Crystal record: Sn2Si4C3Ge3 (P3m1)

The starting structure is that of SiC (P6_3mc), with 1/3 of the Si replaced by Sn and 1/2 of the C replaced by Ge in one ordered arrangement.

rev-vdW-DF2: plane-wave DFT (VASP), gave the structure

Computing times, on virtual CPUs of a shared server
Method | k-points | One run
rev-vdW-DF2 (VASP) | 12×12×2 | not given
r2SCAN (GPAW) | 12×12×2 | 4.5 min on 8 CPUs
One run is the wall time to compute the 12-atom cell from scratch, at fixed geometry with those k-points, plus any analysis of its bands, orbitals and charges, which differs between methods.

A machine-learned potential finds that this structure, once disturbed, distorts and gains at least 63 meV per atom. The density of states is a broadened average over interpolated bands, and can be 20% or more from the value at the Fermi level itself. The formation energy's elemental references include diamond-cubic C. The k-mesh alone can make changes of about 3% in the density of states, so its trend here is hardly resolved.

The crystal is trigonal (P3m1). Its primitive cell in extended XYZ format, in Å:
12
Lattice="3.1376 0 0 -1.5688 2.7173 0 0 0 23.4747" pbc="T T T"
C 0 1.812 20.56
C 0 1.812 8.164
C 0 0 5.655
Si 1.569 0.906 20.076
Si 0 0 7.524
Si 1.569 0.906 4.999
Si 0 1.812 10.042
Ge 1.569 0.906 17.531
Ge 0 0 11.69
Ge 1.569 0.906 2.509
Sn 0 0 14.93
Sn 0 1.812 22.947

Formation energy (eV/atom): rev-vdW-DF2 gives 0.150
Volume per atom (Å³): rev-vdW-DF2 gives 16.68
Density of states within 0.4 eV of E_F (states/eV per atom): rev-vdW-DF2 gives 0.27

It has no band gap in rev-vdW-DF2.

In rev-vdW-DF2 it is unstable against its elements.